Relaxed structures: SrPtAl6

One point defect at a time was put into SrPtAl6: Al vacancy (5-fold site); Pt vacancy; Sr interstitial. The perfect cell has 32 atoms. Its lattice was held, and the atoms relaxed.

A neutral Al vacancy (5-fold site) in SrPtAl6 (P4/mmm), 32-atom cell, relaxed in r2SCAN:
{"group": "I4mm", "cell": {"a": 8.66, "c": 17.03}, "sites": [["Al", "2a", 0, 0, 0.1772], ["Al", "2a", 0, 0, 0.6753], ["Al", "2a", 0, 0, 0.8255], ["Al", "4b", 0, 0.5, 0.1738], ["Al", "4b", 0, 0.5, 0.3257], ["Al", "8d", 0, 0.2446, 0.0804], ["Al", "8d", 0, 0.2475, 0.4189], ["Al", "8d", 0, 0.2492, 0.9181], ["Al", "8d", 0, 0.2494, 0.5819], ["Pt", "8c", 0.2485, 0.2485, 0.4991], ["Sr", "8c", 0.2476, 0.2476, 0.251]]}

A neutral Al vacancy (5-fold site) in SrPtAl6 (P4/mmm), 32-atom cell, relaxed in PBEsol:
{"group": "I4mm", "cell": {"a": 8.611, "c": 17.008}, "sites": [["Al", "2a", 0, 0, 0.1819], ["Al", "2a", 0, 0, 0.6755], ["Al", "2a", 0, 0, 0.825], ["Al", "4b", 0, 0.5, 0.1744], ["Al", "4b", 0, 0.5, 0.3254], ["Al", "8d", 0, 0.2435, 0.4168], ["Al", "8d", 0, 0.2436, 0.0815], ["Al", "8d", 0, 0.2494, 0.9181], ["Al", "8d", 0, 0.2498, 0.5816], ["Pt", "8c", 0.2487, 0.2487, 0.4992], ["Sr", "8c", 0.2487, 0.2487, 0.2511]]}

A neutral Pt vacancy in SrPtAl6 (P4/mmm), 32-atom cell, relaxed in r2SCAN:
{"group": "I4/mmm", "cell": {"a": 8.66, "c": 17.03}, "sites": [["Al", "16m", 0.2488, 0.2488, 0.1733], ["Al", "16n", 0, 0.2472, 0.0807], ["Al", "16n", 0, 0.2501, 0.4182], ["Pt", "2b", 0, 0, 0.5], ["Pt", "4c", 0, 0.5, 0], ["Sr", "4d", 0, 0.5, 0.25], ["Sr", "4e", 0, 0, 0.2531]]}

A neutral Pt vacancy in SrPtAl6 (P4/mmm), 32-atom cell, relaxed in PBEsol:
{"group": "I4/mmm", "cell": {"a": 8.611, "c": 17.008}, "sites": [["Al", "16m", 0.2486, 0.2486, 0.1741], ["Al", "16n", 0, 0.2449, 0.0806], ["Al", "16n", 0, 0.2504, 0.4178], ["Pt", "2b", 0, 0, 0.5], ["Pt", "4c", 0, 0.5, 0], ["Sr", "4d", 0, 0.5, 0.25], ["Sr", "4e", 0, 0, 0.2534]]}

A neutral Sr interstitial in SrPtAl6 (P4/mmm), 32-atom cell, relaxed in r2SCAN:
{"group": "I4/mmm", "cell": {"a": 8.66, "c": 17.03}, "sites": [["Al", "4e", 0, 0, 0.1772], ["Al", "4e", 0, 0, 0.3276], ["Al", "8g", 0, 0.5, 0.1778], ["Al", "16n", 0, 0.2459, 0.0825], ["Al", "16n", 0, 0.2794, 0.4149], ["Pt", "8h", 0.2479, 0.2479, 0], ["Sr", "2b", 0, 0, 0.5], ["Sr", "8f", 0.25, 0.25, 0.25]]}

A neutral Sr interstitial in SrPtAl6 (P4/mmm), 32-atom cell, relaxed in PBEsol:
{"group": "I4/mmm", "cell": {"a": 8.611, "c": 17.008}, "sites": [["Al", "4e", 0, 0, 0.1783], ["Al", "4e", 0, 0, 0.328], ["Al", "8g", 0, 0.5, 0.1782], ["Al", "16n", 0, 0.2456, 0.0829], ["Al", "16n", 0, 0.2792, 0.4148], ["Pt", "8h", 0.248, 0.248, 0], ["Sr", "2b", 0, 0, 0.5], ["Sr", "8f", 0.25, 0.25, 0.25]]}
